Relaxed structures: Sn3PbSe4

One point defect at a time was put into Sn3PbSe4: Se vacancy (next to 6 Sn); Pb-on-Se antisite (next to 6 Sn); Se-on-Pb antisite. The perfect cell has 32 atoms. Its lattice was held, and the atoms relaxed.

A neutral Se vacancy (next to 6 Sn) in Sn3PbSe4 (Pm-3m), 32-atom cell, relaxed in PBEsol:
{"group": "Im-3m", "cell": {"a": 11.987}, "sites": [["Pb", "8c", 0.25, 0.25, 0.25], ["Se", "6b", 0, 0, 0.5], ["Se", "24h", 0, 0.2502, 0.2502], ["Sn", "12d", 0, 0.25, 0.5], ["Sn", "12e", 0, 0, 0.2429]]}

A neutral Pb-on-Se antisite (next to 6 Sn) in Sn3PbSe4 (Pm-3m), 32-atom cell, relaxed in PBEsol:
{"group": "Im-3m", "cell": {"a": 11.987}, "sites": [["Pb", "2a", 0, 0, 0], ["Pb", "8c", 0.25, 0.25, 0.25], ["Se", "6b", 0, 0, 0.5], ["Se", "24h", 0, 0.251, 0.251], ["Sn", "12d", 0, 0.25, 0.5], ["Sn", "12e", 0, 0, 0.256]]}

A neutral Se-on-Pb antisite in Sn3PbSe4 (Pm-3m), 32-atom cell, relaxed in PBEsol:
{"group": "Im-3m", "cell": {"a": 11.987}, "sites": [["Pb", "6b", 0, 0, 0.5], ["Se", "2a", 0, 0, 0], ["Se", "8c", 0.25, 0.25, 0.25], ["Se", "12d", 0, 0.25, 0.5], ["Se", "12e", 0, 0, 0.2439], ["Sn", "24h", 0, 0.2499, 0.2499]]}
